Trigonal MgCrO3 from first principles

The starting structure is a calculated one from the Alexandria database (agm002171696).

Method
Structure relaxed by r2SCAN in our DFT code. Relaxed separately: PBEsol (our DFT code) and the machine-learned potential MACE-MPA-0.

Computing times, on virtual CPUs of a shared AMD EPYC server
Method | k-points | One run
r2SCAN (our DFT code) | 8×8×8 | 82 s on 1 CPU
r2SCAN (VASP) | 8×8×8 | not given
PBEsol (our DFT code) | 8×8×8 | 67 s on 1 CPU
r2SCAN-L (VASP) | 8×8×8 | not given
r2SCAN (our DFT code, second run) | 8×8×8 | 66 s on 1 CPU
HSE06 (our DFT code) | 8×8×8 | 2.9 min on 12 CPUs
HSEsol (our DFT code) | 8×8×8 | 3.4 min on 12 CPUs
MACE-MPA-0 | n/a | under 1 s on 1 CPU
PBEsol+DMFT (w2dynamics) | 8×8×8 | not given
One run is the wall time to compute the 10-atom cell from scratch, at fixed geometry with those k-points, plus any analysis of its bands, orbitals and charges, which differs between methods. DMFT's k-points and times are for primitive cells, which can have fewer atoms, and one run covers its bands and all the iterations of its loop.

r2SCAN often misses the gap of magnetic compounds like this one. The density of states is a broadened average over interpolated bands, and can be 20% or more from the value at the Fermi level itself. Bulk MgCrO3 was computed with parallel spins. At its relaxed geometry under PBEsol, the lower of two antiparallel starts ends about 20 meV per magnetic atom higher, and no other order was tried.

Structure
The crystal is trigonal (R-3). Its primitive cell in extended XYZ format, in Å:
10
Lattice="-2.4881 -1.4365 -4.5561 0 2.873 -4.5561 2.4881 -1.4365 -4.5561" pbc="T T T"
O -0.647 1.509 -8.043
O 0.647 -1.509 -5.625
O 1.63 -0.194 -8.043
O -1.63 0.194 -5.625
O -0.983 -1.315 -8.043
O 0.983 1.315 -5.625
Mg 0 0 -1.934
Mg 0 0 -11.734
Cr 0 0 -4.701
Cr 0 0 -8.968

Properties
Property | Method and value
Formation energy (eV/atom) | r2SCAN gives −2.460, PBEsol gives −2.256
Spin moment per atom (μB) | r2SCAN gives 0.40, PBEsol gives 0.40
Volume per atom (Å³) | r2SCAN gives 9.77, PBEsol gives 9.70, MACE-MPA-0 gives 10.22
Bulk modulus (GPa) | PBEsol gives 175, MACE-MPA-0 gives 160
Density of states at E_F (states/eV per atom) | r2SCAN gives 0.46, PBEsol gives 0.65
Shear modulus (GPa) | PBEsol gives 77, MACE-MPA-0 gives 61

It has no band gap in r2SCAN, and the states at the Fermi level are mainly Cr d and O p. Dynamical mean-field theory (PBEsol+DMFT in w2dynamics; U = 5.7 eV and J = 0.7 eV on Cr d; a static U of 8 eV on O p) describes the paramagnet at 600 K. Such results depend on U and J, and some true Mott insulators stay metals. The paramagnet is a bad metal, in which d electrons of Cr scatter too strongly to form quasiparticles, so it has no mass enhancement. It has unscreened d moments of up to 1.9 μB.

Stability
At 0 K, PBEsol finds no imaginary vibration at the zone centre.